Computed properties of MgZn2SiO5 (P4/nmm)

MgZn2SiO5 was modelled from Cd3SiO5 (P4/nmm) by replacing Cd by Zn, then replacing 33.3% of the Zn by Mg in an ordered pattern.

The geometry is from PBE (VASP, 520 eV cutoff) under symmetry constraints. Values from the machine-learned potential SevenNet-l3i5 follow a separate relaxation.

Computing times, on virtual CPUs of a shared server
Method | k-points | One run
PBE (VASP) | 3×3×4 | 2.6 min on 1 CPU
SevenNet-l3i5 | n/a | 1.3 s on 1 CPU
One run is the wall time to compute the 18-atom cell from scratch, at fixed geometry with those k-points, plus any analysis of its bands, orbitals and charges, which differs between methods.

A machine-learned potential finds that this structure, once disturbed, distorts and gains at least 25 meV per atom.

The crystal is tetragonal (P4/nmm). Its primitive cell in POSCAR format:
MgZn2SiO5
1.0
-6.5272 0 0
0 -6.5272 0
0 0 4.6109
O Si Mg Zn
10 2 2 4
Direct
0 0.5 0.348
0.5 0 0.652
0.3 0.5 0.7849
0.7 0.5 0.7849
0 0.2 0.7849
0 0.8 0.7849
0.5 0.3 0.2151
0.2 0 0.2151
0.5 0.7 0.2151
0.8 0 0.2151
0 0 0
0.5 0.5 0
0 0.5 0.9191
0.5 0 0.0809
0.25 0.25 0.5
0.25 0.75 0.5
0.75 0.25 0.5
0.75 0.75 0.5

Mg has 5 O at 1.98 to 2.05 Å; Zn has 6 O at 2.12 to 2.41 Å; Si has 4 O at 1.64 Å.

At 0 K, SevenNet-l3i5 finds it unstable, with imaginary vibration at the zone centre (down to 142i cm⁻¹).

Property | PBE | SevenNet-l3i5
Band gap (eV) | 1.91 | n/a
Formation energy (eV/atom) | −2.115 | −2.102
Volume per atom (Å³) | 10.91 | 10.92
Bulk modulus (GPa) | n/a | 151
Harmonic-mean electron mass (m_e) | 0.296 | n/a

In PBE the gap is nearly direct; the valence edge is mainly O p; the conduction edge is mainly Zn s and O s.